Relaxed structures: AuSn2Sb3

In AuSn2Sb3, every Au atom was replaced by Cu, Ag or In. Each began in the structure of AuSn2Sb3, and the atoms and the lattice relaxed within its symmetry.

AuSn2Sb3 (Cm), relaxed in PBEsol (VASP):
{"group": "Cm", "cell": {"a": 7.922, "b": 13.699, "c": 7.838, "beta": 109.86}, "sites": [["Au", "4b", 0.2571, 0.3324, 0.5327], ["Sb", "2a", 0.1307, 0, 0.1456], ["Sb", "2a", 0.1401, 0.5, 0.6122], ["Sb", "4b", 0.1074, 0.1755, 0.6114], ["Sb", "4b", 0.1405, 0.332, 0.1667], ["Sn", "2a", 0.2391, 0.5, 0.9968], ["Sn", "2a", 0.2634, 0, 0.541], ["Sn", "4b", 0.2541, 0.1696, 0.996]]}

InSn2Sb3 (Cm), held on the lattice of AuSn2Sb3, relaxed in PBEsol (VASP):
{"group": "Cm", "cell": {"a": 7.921, "b": 13.698, "c": 7.838, "beta": 109.86}, "sites": [["In", "4b", 0.1909, 0.3319, 0.4683], ["Sb", "2a", 0.0251, 0.5, 0.9181], ["Sb", "2a", 0.305, 0.5, 0.325], ["Sb", "4b", 0.308, 0.347, 0.8534], ["Sb", "4b", 0.3084, 0.1592, 0.341], ["Sn", "2a", 0.0275, 0, 0.0957], ["Sn", "2a", 0.2155, 0, 0.5572], ["Sn", "4b", 0.229, 0.1496, 0.9346]]}
